Relaxed structures: YPt2Cu

In YPt2Cu, one Pt atom in 16 was replaced by Fe, Ni or Ag. All runs used one cell of 32 atoms, in which the atoms and the lattice relaxed.

YPt2Cu (P4/mmm), relaxed in PBEsol:
{"group": "P4/mmm", "cell": {"a": 4.082, "c": 3.908}, "sites": [["Cu", "1c", 0.5, 0.5, 0], ["Pt", "2e", 0, 0.5, 0.5], ["Y", "1a", 0, 0, 0]]}

YPt2Cu (P4/mmm), relaxed in HSE06:
{"group": "P4/mmm", "cell": {"a": 4.126, "c": 3.926}, "sites": [["Cu", "1c", 0.5, 0.5, 0], ["Pt", "2e", 0, 0.5, 0.5], ["Y", "1a", 0, 0, 0]]}

Fe substituting for Pt in YPt2Cu (P4/mmm), 1 in 16, spin-polarized, relaxed in r2SCAN:
{"group": "Immm", "cell": {"a": 8.188, "b": 8.257, "c": 15.778}, "sites": [["Cu", "8m", 0.2463, 0, 0.125], ["Cu", "8m", 0.2485, 0, 0.3757], ["Fe", "2a", 0, 0, 0], ["Pt", "2b", 0, 0.5, 0.5], ["Pt", "2c", 0, 0, 0.5], ["Pt", "2d", 0, 0.5, 0], ["Pt", "4i", 0, 0, 0.2507], ["Pt", "4j", 0, 0.5, 0.2512], ["Pt", "8k", 0.25, 0.25, 0.25], ["Pt", "8n", 0.2431, 0.2458, 0], ["Y", "8l", 0, 0.2504, 0.3762], ["Y", "8l", 0, 0.2528, 0.1272]]}

Fe substituting for Pt in YPt2Cu (P4/mmm), 1 in 16, spin-polarized, relaxed in PBEsol:
{"group": "Immm", "cell": {"a": 8.138, "b": 8.14, "c": 15.624}, "sites": [["Cu", "8l", 0, 0.2485, 0.1254], ["Cu", "8l", 0, 0.2502, 0.3759], ["Fe", "2a", 0, 0, 0], ["Pt", "2b", 0, 0.5, 0.5], ["Pt", "2c", 0, 0, 0.5], ["Pt", "2d", 0, 0.5, 0], ["Pt", "4i", 0, 0, 0.2509], ["Pt", "4j", 0, 0.5, 0.2505], ["Pt", "8k", 0.25, 0.25, 0.25], ["Pt", "8n", 0.2457, 0.2453, 0], ["Y", "8m", 0.2474, 0, 0.125], ["Y", "8m", 0.2497, 0.5, 0.1244]]}

Ni substituting for Pt in YPt2Cu (P4/mmm), 1 in 16, relaxed in r2SCAN:
{"group": "Immm", "cell": {"a": 8.213, "b": 8.238, "c": 15.676}, "sites": [["Cu", "8l", 0, 0.2491, 0.1244], ["Cu", "8l", 0, 0.2507, 0.3755], ["Ni", "2a", 0, 0, 0], ["Pt", "2b", 0, 0.5, 0.5], ["Pt", "2c", 0, 0, 0.5], ["Pt", "2d", 0, 0.5, 0], ["Pt", "4i", 0, 0, 0.2498], ["Pt", "4j", 0, 0.5, 0.2513], ["Pt", "8k", 0.25, 0.25, 0.25], ["Pt", "8n", 0.2455, 0.2474, 0], ["Y", "8m", 0.247, 0, 0.124], ["Y", "8m", 0.2498, 0.5, 0.1251]]}

Ni substituting for Pt in YPt2Cu (P4/mmm), 1 in 16, relaxed in PBEsol:
{"group": "Immm", "cell": {"a": 8.125, "b": 8.158, "c": 15.607}, "sites": [["Cu", "8l", 0, 0.2496, 0.1247], ["Cu", "8l", 0, 0.2509, 0.3755], ["Ni", "2a", 0, 0, 0], ["Pt", "2b", 0, 0.5, 0.5], ["Pt", "2c", 0, 0, 0.5], ["Pt", "2d", 0, 0.5, 0], ["Pt", "4i", 0, 0, 0.2499], ["Pt", "4j", 0, 0.5, 0.2515], ["Pt", "8k", 0.25, 0.25, 0.25], ["Pt", "8n", 0.2457, 0.2478, 0], ["Y", "8m", 0.2467, 0, 0.1238], ["Y", "8m", 0.2498, 0.5, 0.1252]]}

Ni substituting for Pt in YPt2Cu (P4/mmm), 1 in 16, relaxed in HSE06:
{"group": "Immm", "cell": {"a": 8.222, "b": 8.247, "c": 15.674}, "sites": [["Cu", "8l", 0, 0.2492, 0.1245], ["Cu", "8l", 0, 0.2501, 0.3752], ["Ni", "2b", 0, 0.5, 0.5], ["Pt", "2a", 0, 0, 0], ["Pt", "2c", 0, 0, 0.5], ["Pt", "2d", 0, 0.5, 0], ["Pt", "4i", 0, 0, 0.2485], ["Pt", "4j", 0, 0.5, 0.2503], ["Pt", "8k", 0.25, 0.25, 0.25], ["Pt", "8n", 0.2461, 0.2521, 0.5], ["Y", "8m", 0.247, 0.5, 0.3761], ["Y", "8m", 0.2498, 0, 0.3748]]}

Ag substituting for Pt in YPt2Cu (P4/mmm), 1 in 16, relaxed in r2SCAN:
{"group": "Immm", "cell": {"a": 8.216, "b": 8.285, "c": 15.819}, "sites": [["Ag", "2d", 0, 0.5, 0], ["Cu", "8m", 0.2481, 0.5, 0.3748], ["Cu", "8m", 0.2494, 0, 0.3718], ["Pt", "2a", 0, 0, 0], ["Pt", "2b", 0, 0.5, 0.5], ["Pt", "2c", 0, 0, 0.5], ["Pt", "4i", 0, 0, 0.251], ["Pt", "4j", 0, 0.5, 0.2486], ["Pt", "8k", 0.25, 0.25, 0.25], ["Pt", "8n", 0.2483, 0.2492, 0], ["Y", "8l", 0, 0.2445, 0.1271], ["Y", "8l", 0, 0.2502, 0.3755]]}

Ag substituting for Pt in YPt2Cu (P4/mmm), 1 in 16, relaxed in PBEsol:
{"group": "Immm", "cell": {"a": 8.129, "b": 8.189, "c": 15.765}, "sites": [["Ag", "2d", 0, 0.5, 0], ["Cu", "8m", 0.2485, 0.5, 0.3747], ["Cu", "8m", 0.2493, 0, 0.3724], ["Pt", "2a", 0, 0, 0], ["Pt", "2b", 0, 0.5, 0.5], ["Pt", "2c", 0, 0, 0.5], ["Pt", "4i", 0, 0, 0.2509], ["Pt", "4j", 0, 0.5, 0.2488], ["Pt", "8k", 0.25, 0.25, 0.25], ["Pt", "8n", 0.2486, 0.2493, 0], ["Y", "8l", 0, 0.245, 0.1269], ["Y", "8l", 0, 0.2502, 0.3753]]}

Ag substituting for Pt in YPt2Cu (P4/mmm), 1 in 16, relaxed in HSE06:
{"group": "Immm", "cell": {"a": 8.221, "b": 8.299, "c": 15.833}, "sites": [["Ag", "2d", 0, 0.5, 0], ["Cu", "8m", 0.2479, 0.5, 0.3747], ["Cu", "8m", 0.2494, 0, 0.3719], ["Pt", "2a", 0, 0, 0], ["Pt", "2b", 0, 0.5, 0.5], ["Pt", "2c", 0, 0, 0.5], ["Pt", "4i", 0, 0, 0.2511], ["Pt", "4j", 0, 0.5, 0.2487], ["Pt", "8k", 0.25, 0.25, 0.25], ["Pt", "8n", 0.2482, 0.2486, 0], ["Y", "8l", 0, 0.2439, 0.1274], ["Y", "8l", 0, 0.2501, 0.3755]]}
